Relaxed structures: CdHg2Zn2Se5

In CdHg2Zn2Se5, one Se atom in 15 (next to 2 Hg and 2 Zn) was replaced by As or Sb. All runs used one cell of 30 atoms, in which the atoms and the lattice relaxed.

CdHg2Zn2Se5 (F222), relaxed in r2SCAN:
{"group": "F222", "cell": {"a": 5.927, "b": 5.928, "c": 30.179}, "sites": [["Cd", "4b", 0, 0, 0.5], ["Hg", "8g", 0, 0, 0.1075], ["Se", "4c", 0.25, 0.25, 0.25], ["Se", "8h", 0.25, 0.25, 0.0531], ["Se", "8h", 0.25, 0.25, 0.6619], ["Zn", "8g", 0, 0, 0.2943]]}

CdHg2Zn2Se5 (F222), relaxed in PBEsol:
{"group": "F222", "cell": {"a": 5.89, "b": 5.892, "c": 29.912}, "sites": [["Cd", "4b", 0, 0, 0.5], ["Hg", "8g", 0, 0, 0.1072], ["Se", "4c", 0.25, 0.25, 0.25], ["Se", "8h", 0.25, 0.25, 0.053], ["Se", "8h", 0.25, 0.25, 0.6616], ["Zn", "8g", 0, 0, 0.2945]]}

CdHg2Zn2Se5 (F222), relaxed in r2SCAN+D3(BJ):
{"group": "F222", "cell": {"a": 5.892, "b": 5.893, "c": 30.038}, "sites": [["Cd", "4b", 0, 0, 0.5], ["Hg", "8g", 0, 0, 0.1076], ["Se", "4c", 0.25, 0.25, 0.25], ["Se", "8h", 0.25, 0.25, 0.0532], ["Se", "8h", 0.25, 0.25, 0.662], ["Zn", "8g", 0, 0, 0.2943]]}

As substituting for Se (next to 2 Hg and 2 Zn) in CdHg2Zn2Se5 (F222), 1 in 15, relaxed in r2SCAN:
30
Lattice="4.1823 4.1527 0 8.3711 -4.159 0 -2.0912 -2.0763 -15.2003" pbc="T T T"
Cd 8.348 -4.138 -15.191
Cd 4.207 -0.023 -15.191
Se 0.001 -2.077 -13.602
Se 4.159 -2.103 -13.578
Se 8.397 -2.059 -13.578
Hg 6.278 -2.081 -11.965
Hg 2.055 -1.875 -11.882
Hg 2.129 1.873 -11.882
Se 6.262 -4.177 -10.316
Se 6.293 0.016 -10.316
As 2.092 -0.001 -10.161
Zn 8.348 -4.155 -8.978
Zn 4.207 -0.006 -8.978
Zn 8.369 -0.004 -8.973
Se 4.202 -2.09 -7.595
Se 8.354 -2.071 -7.595
Se 4.183 2.075 -7.588
Zn 2.1 -2.073 -6.268
Zn 2.085 2.071 -6.268
Zn 6.278 -2.081 -6.246
Se 2.092 -0.001 -4.92
Se 6.265 0.004 -4.918
Se 10.472 -0.012 -4.918
Hg 0.009 -0.021 -3.263
Hg 4.176 0.019 -3.263
Hg 8.369 -0.004 -3.295
Se 4.184 -2.083 -1.63
Se 8.372 -2.078 -1.63
Se 4.183 2.075 -1.591
Cd 6.278 -2.081 -0.026

As substituting for Se (next to 2 Hg and 2 Zn) in CdHg2Zn2Se5 (F222), 1 in 15, relaxed in PBEsol:
30
Lattice="4.1555 4.1273 0 8.3228 -4.1392 0 -2.0777 -2.0637 -15.0478" pbc="T T T"
Cd 8.304 -4.123 -15.035
Cd 4.179 -0.02 -15.035
Se 0.002 -2.066 -13.459
Se 4.134 -2.092 -13.443
Se 8.348 -2.051 -13.443
Hg 6.241 -2.072 -11.852
Hg 2.051 -1.89 -11.766
Hg 2.108 1.886 -11.766
Se 6.227 -4.154 -10.222
Se 6.256 0.011 -10.222
As 2.08 -0.002 -10.073
Zn 8.3 -4.136 -8.894
Zn 4.183 -0.007 -8.894
Zn 8.319 -0.008 -8.887
Se 4.177 -2.079 -7.52
Se 8.305 -2.064 -7.52
Se 4.157 2.062 -7.515
Zn 2.088 -2.061 -6.203
Zn 6.241 -2.072 -6.18
Zn 2.071 2.057 -6.203
Se 2.08 -0.002 -4.861
Se 6.228 0.001 -4.86
Se 10.409 -0.017 -4.86
Hg 8.319 -0.008 -3.254
Hg 0.008 -0.019 -3.225
Hg 4.152 0.015 -3.225
Se 4.157 -2.073 -1.611
Se 8.325 -2.07 -1.611
Se 4.157 2.062 -1.574
Cd 6.241 -2.072 -0.027

As substituting for Se (next to 2 Hg and 2 Zn) in CdHg2Zn2Se5 (F222), 1 in 15, relaxed in r2SCAN+D3(BJ):
30
Lattice="4.156 4.1261 0 8.3208 -4.1348 0 -2.078 -2.063 -15.1322" pbc="T T T"
Cd 8.296 -4.11 -15.12
Cd 4.184 -0.027 -15.12
Se 0.001 -2.064 -13.54
Se 4.13 -2.094 -13.513
Se 8.35 -2.044 -13.513
Hg 6.24 -2.069 -11.913
Hg 2.039 -1.864 -11.825
Hg 2.119 1.861 -11.825
Se 6.225 -4.153 -10.271
Se 6.255 0.016 -10.271
As 2.079 -0.001 -10.107
Zn 8.294 -4.131 -8.935
Zn 4.186 -0.007 -8.935
Zn 8.318 -0.006 -8.935
Se 4.178 -2.079 -7.561
Se 8.302 -2.059 -7.561
Se 4.157 2.062 -7.554
Zn 2.088 -2.06 -6.244
Zn 6.24 -2.069 -6.218
Zn 10.391 -2.077 -6.244
Se 2.079 -0.001 -4.901
Se 6.225 0.003 -4.899
Se 10.411 -0.015 -4.899
Hg 8.318 -0.006 -3.286
Hg 0.01 -0.024 -3.249
Hg 4.149 0.021 -3.249
Se 4.158 -2.072 -1.625
Se 8.322 -2.065 -1.625
Se 4.157 2.062 -1.58
Cd 6.24 -2.069 -0.028

Sb substituting for Se (next to 2 Hg and 2 Zn) in CdHg2Zn2Se5 (F222), 1 in 15, relaxed in r2SCAN:
30
Lattice="4.2222 4.1518 0 8.4492 -4.1566 0 -2.1111 -2.0759 -15.3054" pbc="T T T"
Se 0.001 -2.077 -13.776
Se 4.272 -2.115 -13.707
Se 8.401 -2.043 -13.707
Hg 2.107 -1.943 -12.131
Hg 2.117 1.941 -12.131
Hg 6.336 -2.079 -11.984
Se 6.281 -4.202 -10.369
Se 6.392 0.044 -10.369
Sb 2.112 -0.001 -10.243
Zn 8.313 -4.158 -8.961
Zn 4.36 0 -8.961
Zn 8.448 -0.003 -8.999
Se 4.261 -2.095 -7.595
Se 8.412 -2.063 -7.595
Se 4.223 2.075 -7.567
Zn 2.135 -2.061 -6.277
Zn 10.538 -2.097 -6.277
Zn 6.336 -2.079 -6.237
Se 2.112 -0.001 -4.924
Se 6.327 0.014 -4.925
Se 10.568 -0.02 -4.925
Hg 0.006 -0.033 -3.292
Hg 4.217 0.031 -3.292
Hg 8.448 -0.003 -3.316
Se 4.226 -2.075 -1.657
Se 8.447 -2.084 -1.657
Se 4.223 2.075 -1.601
Cd 6.336 -2.079 -0.075
Cd 10.532 -2.038 -0.037
Cd 6.363 2.031 -0.037

Sb substituting for Se (next to 2 Hg and 2 Zn) in CdHg2Zn2Se5 (F222), 1 in 15, relaxed in PBEsol:
30
Lattice="4.1927 4.1259 0 8.391 -4.1315 0 -2.0964 -2.063 -15.1591" pbc="T T T"
Se 0.001 -2.064 -13.638
Se 4.239 -2.102 -13.577
Se 8.347 -2.031 -13.577
Hg 2.094 -1.948 -12.015
Hg 2.101 1.946 -12.015
Hg 6.293 -2.067 -11.88
Se 6.24 -4.177 -10.287
Se 6.346 0.044 -10.287
Sb 2.097 -0.001 -10.148
Zn 8.251 -4.134 -8.878
Zn 4.335 0.001 -8.878
Zn 8.389 -0.004 -8.923
Se 4.233 -2.083 -7.527
Se 8.353 -2.051 -7.527
Se 4.194 2.062 -7.496
Zn 6.293 -2.067 -6.173
Zn 10.463 -2.086 -6.217
Zn 2.122 -2.047 -6.217
Se 2.097 -0.001 -4.867
Se 6.283 0.014 -4.869
Se 10.496 -0.022 -4.869
Hg 0.006 -0.03 -3.254
Hg 4.189 0.029 -3.254
Hg 8.389 -0.004 -3.277
Se 4.194 -2.062 -1.638
Se 8.391 -2.071 -1.638
Se 4.194 2.062 -1.584
Cd 6.293 -2.067 -0.074
Cd 10.462 -2.029 -0.032
Cd 6.316 2.022 -0.032

Sb substituting for Se (next to 2 Hg and 2 Zn) in CdHg2Zn2Se5 (F222), 1 in 15, relaxed in r2SCAN+D3(BJ):
30
Lattice="4.196 4.1255 0 8.3945 -4.1279 0 -2.098 -2.0627 -15.2387" pbc="T T T"
Se 0 -2.063 -13.721
Se 4.247 -2.104 -13.641
Se 8.345 -2.024 -13.641
Hg 2.088 -1.925 -12.081
Hg 2.109 1.924 -12.081
Hg 6.296 -2.064 -11.921
Se 6.24 -4.181 -10.326
Se 6.351 0.052 -10.326
Sb 2.098 0 -10.192
Zn 8.394 -0.002 -8.962
Zn 8.255 -4.132 -8.919
Zn 4.337 0.003 -8.919
Se 4.236 -2.081 -7.564
Se 8.355 -2.048 -7.564
Se 4.196 2.062 -7.531
Zn 10.467 -2.081 -6.255
Zn 2.124 -2.047 -6.255
Zn 6.296 -2.064 -6.208
Se 2.098 0 -4.905
Se 6.285 0.016 -4.905
Se 10.503 -0.02 -4.905
Hg 0.009 -0.037 -3.279
Hg 4.188 0.037 -3.279
Hg 8.394 -0.002 -3.306
Se 4.199 -2.06 -1.652
Se 8.393 -2.069 -1.652
Se 4.196 2.062 -1.589
Cd 6.296 -2.064 -0.075
Cd 10.46 -2.015 -0.035
Cd 6.327 2.012 -0.035
